Relaxed structures: WMoO6

In WMoO6, every Mo atom was replaced by Te or Re. Each began in the structure of WMoO6, and the atoms and the lattice relaxed within its symmetry.

WMoO6 (Pmma), unstable to distortion according to a learned potential, relaxed in PBEsol:
{"group": "Pmma", "cell": {"a": 5.365, "b": 3.794, "c": 10.731}, "sites": [["Mo", "2e", 0.25, 0, 0.3755], ["O", "2a", 0, 0, 0], ["O", "2c", 0, 0, 0.5], ["O", "2f", 0.25, 0.5, 0.376], ["O", "2f", 0.25, 0.5, 0.8741], ["O", "4i", 0.0005, 0, 0.2505], ["W", "2e", 0.25, 0, 0.8745]]}

WReO6 (Pmma), held on the lattice of WMoO6, relaxed in PBEsol:
{"group": "Pmma", "cell": {"a": 5.364, "b": 3.794, "c": 10.734}, "sites": [["O", "2a", 0, 0, 0], ["O", "2c", 0, 0, 0.5], ["O", "2f", 0.25, 0.5, 0.3766], ["O", "2f", 0.25, 0.5, 0.8726], ["O", "4i", 0.0022, 0, 0.2532], ["Re", "2e", 0.25, 0, 0.3761], ["W", "2e", 0.25, 0, 0.8744]]}
